Monoclinic NbMoIr2Co4 from first principles

NbMoIr2Co4 was modelled from MoIrCo2 (Ama2) by making a 1 + 1 superlattice of Mo and Nb (100) planes ({0001} on the underlying hexagonal axes).

r2SCAN: meta-GGA DFT (VASP), gave the structure
PBEsol: plane-wave DFT (VASP), relaxed for itself
SevenNet-0: machine-learned potential, relaxed for itself

Computing times, on virtual CPUs of a shared Intel Xeon server
Method | k-points | One run
r2SCAN (VASP) | 9×8×8 | not given
PBEsol (VASP) | 9×8×8 | not given
MS2 (VASP) | 9×8×8 | not given
SevenNet-0 | n/a | under 1 s on 1 CPU
PBEsol+DMFT (w2dynamics) | 8×8×8 | 19 min on 16 CPUs
One run is the wall time to compute the 8-atom cell from scratch, at fixed geometry with those k-points, plus any analysis of its bands, orbitals and charges, which differs between methods. DMFT's k-points and times are for primitive cells, which can have fewer atoms, and one run covers its bands and all the iterations of its loop.

The properties listed below are for a state with no moment on Co. Bulk NbMoIr2Co4 (1 + 1 superlattice) was computed without spin, since parallel spins gain little or nothing in it. At its relaxed geometry under PBEsol, an antiparallel start keeps its moments and ends about 5 meV per magnetic atom lower, which may be the k-mesh's error, so whether it is magnetic is left open. The density of states is a broadened average over interpolated bands, and can be 20% or more from the value at the Fermi level itself.

Formation energy (eV/atom): r2SCAN gives −0.124, PBEsol gives −0.262, SevenNet-0 gives −0.217
Volume per atom (Å³): r2SCAN gives 12.69, PBEsol gives 12.50, SevenNet-0 gives 13.05
Bulk modulus (GPa): SevenNet-0 gives 208
Density of states within 0.4 eV of E_F (states/eV per atom): r2SCAN gives 0.81, PBEsol gives 0.87

It has no band gap in r2SCAN, and the states at the Fermi level are mainly Co d. Dynamical mean-field theory (PBEsol+DMFT in w2dynamics; U = 7.3 eV and J = 0.88 eV on Co d; U = 3.2 eV and J = 0.53 eV on Mo d; U = 3 eV and J = 0.48 eV on Nb d) describes the paramagnet at 600 K. Such results depend on U and J. The paramagnet is a Fermi liquid. It has a mass enhancement of 1.5 and no large unscreened d moment.

At 0 K, SevenNet-0 finds no imaginary vibration in a supercell of 64 atoms.

{"space_group": "Pm (No. 6)", "abc_angstrom": [5.24, 4.223, 5.279], "angles": [90, 119.69, 90], "sites": [["Co", "1b", 0.3192, 0.5, 0.6725], ["Co", "1a", 0.638, 0, 0.3178], ["Co", "1b", 0.3252, 0.5, 0.1614], ["Co", "1a", 0.1705, 0, 0.8462], ["Nb", "1b", 0.8309, 0.5, 0.6667], ["Mo", "1a", 0.1682, 0, 0.333], ["Ir", "1b", 0.8177, 0.5, 0.1716], ["Ir", "1a", 0.6394, 0, 0.831]]}